Computed properties of Ga3AsSe3Te3 (R3m)

This crystal was derived from Bi3SbSe3Te3 (R3m; itself made from Bi2Te3 by substitution) by replacing Sb by As, then replacing Bi by Ga.

Our DFT code relaxed the cell in r2SCAN+D3(BJ), with our DFT code's soft PAW datasets, plane waves to 500 eV, Gaussian smearing of 0.1 eV. A copy was also relaxed with rVV10 (our DFT code) and BEEF-vdW (VASP).

Computing times, on virtual CPUs of a shared AMD EPYC server
Method | k-points | One run
r2SCAN+D3(BJ) (our DFT code) | 10×10×10 | 3.3 min on 2 CPUs
r2SCAN+D3(BJ) (VASP) | 10×10×10 | not given
rVV10 (our DFT code) | 10×10×10 | 2.3 min on 2 CPUs
BEEF-vdW (VASP) | 10×10×10 | not given
HSE06+D3(BJ) (our DFT code) | 5×5×5 | 74 s on 6 CPUs
One run is the wall time to compute the 10-atom cell from scratch, at fixed geometry with those k-points, plus any analysis of its bands, orbitals and charges, which differs between methods.

A machine-learned potential finds that this structure, once disturbed, distorts and gains at least 15 meV per atom. BEEF-vdW is a GGA with nonlocal correlation for dispersion forces, fitted with surface chemistry in mind. The density of states is a broadened average over interpolated bands, and can be 20% or more from the value at the Fermi level itself.

data_Ga3AsSe3Te3
_symmetry_space_group_name_H-M 'R3m'
_symmetry_Int_Tables_number 160
_cell_length_a 3.836
_cell_length_b 3.836
_cell_length_c 57.594
_cell_angle_alpha 90
_cell_angle_beta 90
_cell_angle_gamma 120
loop_
_atom_site_label
_atom_site_fract_x
_atom_site_fract_y
_atom_site_fract_z
Se1 0 0 0.3856
Se2 0 0 0.0012
Se3 0 0 0.889
As1 0 0 0.8008
Te1 0 0 0.1053
Te2 0 0 0.5011
Te3 0 0 0.6123
Ga1 0 0 0.3052
Ga2 0 0 0.2015
Ga3 0 0 0.6978

Formation energy (eV/atom): r2SCAN+D3(BJ) gives −0.288, rVV10 gives −0.210, BEEF-vdW gives −0.216
Volume per atom (Å³): r2SCAN+D3(BJ) gives 24.47, rVV10 gives 25.79, BEEF-vdW gives 26.40
Density of states at E_F (states/eV per atom): r2SCAN+D3(BJ) gives 0.20, rVV10 gives 0.33, BEEF-vdW gives 0.28

It has no band gap in r2SCAN+D3(BJ).